Crystal record: Cu2TeSe6 (P-31m)

Cu2TeSe6 was derived from Pd2TeSe6 (P-31m) by replacing Pd by Cu.

Our DFT code relaxed the cell in PBEsol, with our DFT code's soft PAW datasets, plane waves to 420 eV, Gaussian smearing of 0.1 eV. A copy was also relaxed with the hybrid HSE06 (our DFT code), r2SCAN (our DFT code) and TM (VASP).

Computing times, on virtual CPUs of a shared AMD EPYC server
Method | k-points | One run
PBEsol (our DFT code) | 5×5×6 | 23 s on 1 CPU
r2SCAN (our DFT code) | 5×5×6 | 31 s on 1 CPU
TM (VASP) | 5×5×6 | not given
HSE06 (our DFT code) | 5×5×6 | 58 s on 6 CPUs
PBEsol+DMFT (w2dynamics) | 8×6×6 | not given
One run is the wall time to compute the 9-atom cell from scratch, at fixed geometry with those k-points, plus any analysis of its bands, orbitals and charges, which differs between methods. DMFT's k-points and times are for primitive cells, which can have fewer atoms, and one run covers its bands and all the iterations of its loop.

A machine-learned potential finds that this structure, once disturbed, distorts and gains at least 27 meV per atom. HSE06 tends to make a metal's bands too wide and its moments too large, so a GGA is often nearer to measurement. TM is Tao and Mo's meta-GGA, which comes from an expansion of the density matrix. The density of states is a broadened average over interpolated bands, and can be 20% or more from the value at the Fermi level itself.

Property | PBEsol | HSE06 | r2SCAN | TM
Formation energy (eV/atom) | −0.014 | 0.143 | 0.045 | 0.039
Volume per atom (Å³) | 20.06 | 20.38 | 20.78 | 20.17
Bulk modulus (GPa) | 80 | 76 | 73 | n/a
Density of states at E_F (states/eV per atom) | 0.58 | 0.52 | 0.60 | 0.59
Shear modulus (GPa) | 26 | 17 | 23 | n/a
Debye temperature from elasticity (K) | 244 | 200 | 228 | n/a
Highest phonon at Γ (cm⁻¹) | 184 | 180 | 182 | n/a

It has no band gap in PBEsol, and the states at the Fermi level are mainly Se p. It has none in HSE06 either. The machine-learned potential SevenNet-0 has no result, as it relaxes the parent to another structure. Dynamical mean-field theory (PBEsol+DMFT in w2dynamics; U = 9.4 eV and J = 0.98 eV on Cu d; a static U of 3 eV on Se p and 2 eV on Te p) describes the paramagnet at 600 K. Such results depend on U and J, and some true Mott insulators stay metals. The paramagnet is a Fermi liquid. It has a mass enhancement of 1.0 and no large unscreened d moment.

At 0 K, PBEsol finds no imaginary vibration at the zone centre.

Trigonal, P-31m (No. 162), with a = 6.604 Å, c = 4.779 Å
Se 6k (0, 0.3668, 0.293)
Cu 2c (1/3, 2/3, 0)
Te 1a (0, 0, 0)